Crystal record: Ta3ZrW2C3 (P3m1)

Ta3ZrW2C3 was modelled from Ta3NbW2C3 (P3m1; itself made from Ta2C by substitution) by replacing Nb by Zr.

Structure relaxed by r2SCAN in our DFT code. Relaxed separately: PBEsol (our DFT code) and the machine-learned potential PET-OMat-S.

Computing times, on virtual CPUs of a shared AMD EPYC server
Method | k-points | One run
r2SCAN (our DFT code) | 12×12×2 | 71 s on 1 CPU
PBEsol (our DFT code) | 12×12×2 | 34 s on 1 CPU
r2SCAN+rVV10 (VASP) | 12×12×2 | not given
HSE06 (our DFT code) | 11×11×2 | 67 s on 4 CPUs
HISS (our DFT code) | 11×11×2 | 72 s on 4 CPUs
PET-OMat-S | n/a | under 1 s on 1 CPU
One run is the wall time to compute the 9-atom cell from scratch, at fixed geometry with those k-points, plus any analysis of its bands, orbitals and charges, which differs between methods.

The formation energy's elemental references include diamond-cubic C. The density of states is a broadened average over interpolated bands, and can be 20% or more from the value at the Fermi level itself.

{"space_group": "P3m1 (No. 156)", "abc_angstrom": [3.124, 3.124, 14.674], "angles": [90, 90, 120], "sites": [["C", "1b", 0.3333, 0.6667, 0.9896], ["C", "1b", 0.3333, 0.6667, 0.3474], ["C", "1b", 0.3333, 0.6667, 0.6678], ["Zr", "1a", 0, 0, 0.2508], ["Ta", "1c", 0.6667, 0.3333, 0.0745], ["Ta", "1c", 0.6667, 0.3333, 0.429], ["Ta", "1a", 0, 0, 0.9052], ["W", "1a", 0, 0, 0.5892], ["W", "1c", 0.6667, 0.3333, 0.7466]]}

Formation energy (eV/atom): r2SCAN gives −0.475, PBEsol gives −0.449, PET-OMat-S gives −0.426
Volume per atom (Å³): r2SCAN gives 13.78, PBEsol gives 13.56, PET-OMat-S gives 13.94
Density of states at E_F (states/eV per atom): r2SCAN gives 0.45, PBEsol gives 0.48
Highest phonon at Γ (cm⁻¹): PBEsol gives 663, PET-OMat-S gives 638

It has no band gap in r2SCAN, and the states at the Fermi level are mainly Ta d and W d. It has none in HSE06 or HISS either.

At 0 K, PBEsol finds it unstable against strain.